Cu4Tl3InTe8 (C2)

Cu4Tl3InTe8 was derived from CuInTe2 (I-42d) by replacing 75% of the In by Tl in an ordered pattern.

Structure relaxed by PBEsol in the program VASP. Also run on that structure: the hybrid HSE06 (VASP). Relaxed separately: the machine-learned potential SevenNet-l3i5.

Computing times, on virtual CPUs of a shared Intel Xeon server
Method | k-points | One run
PBEsol (VASP) | 4×4×3 | 4.4 min on 6 CPUs
r2SCAN (VASP) | 4×4×3 | 10 min on 8 CPUs
HSE06 (VASP) | 2×2×2 | 4.2 min on 16 CPUs
SevenNet-l3i5 | n/a | under 1 s on 1 CPU
One run is the wall time to compute the 16-atom cell from scratch, at fixed geometry with those k-points, plus any analysis of its bands, orbitals and charges, which differs between methods.

Spin-orbit coupling is left out of the properties listed below, though the crystal holds Te and Tl.

The crystal is monoclinic (C2). Its primitive cell in extended XYZ format, in Å:
16
Lattice="-3.1148 3.1153 6.2572 3.1148 -3.1153 6.2572 6.2374 6.2383 0" pbc="T T T"
Cu 3.123 0.014 9.382
Cu 3.114 6.224 9.382
Cu 0 0 12.508
Cu 3.119 3.119 6.259
Tl 3.104 0.013 3.131
Tl 3.133 6.225 3.131
Tl 0 0 6.265
In 3.119 3.119 12.509
Te 1.548 1.871 4.702
Te 4.645 4.94 10.973
Te 1.866 -1.553 7.827
Te 1.823 4.706 7.785
Te 1.592 1.298 10.973
Te 4.689 4.367 4.702
Te 4.415 1.532 7.785
Te 4.371 7.791 7.827

Tl has 4 Te at 2.89 to 2.90 Å; In has 4 Te at 2.83 Å; Cu has 4 Te at 2.54 to 2.56 Å.

Band gap (eV): PBEsol gives 0.00, HSE06 gives 0.17
Formation energy (eV/atom): PBEsol gives −0.114, SevenNet-l3i5 gives −0.163
Volume per atom (Å³): PBEsol gives 30.40, SevenNet-l3i5 gives 31.97
Bulk modulus (GPa): SevenNet-l3i5 gives 44

It has no band gap in PBEsol.

At 0 K, SevenNet-l3i5 finds no imaginary vibration at the zone centre.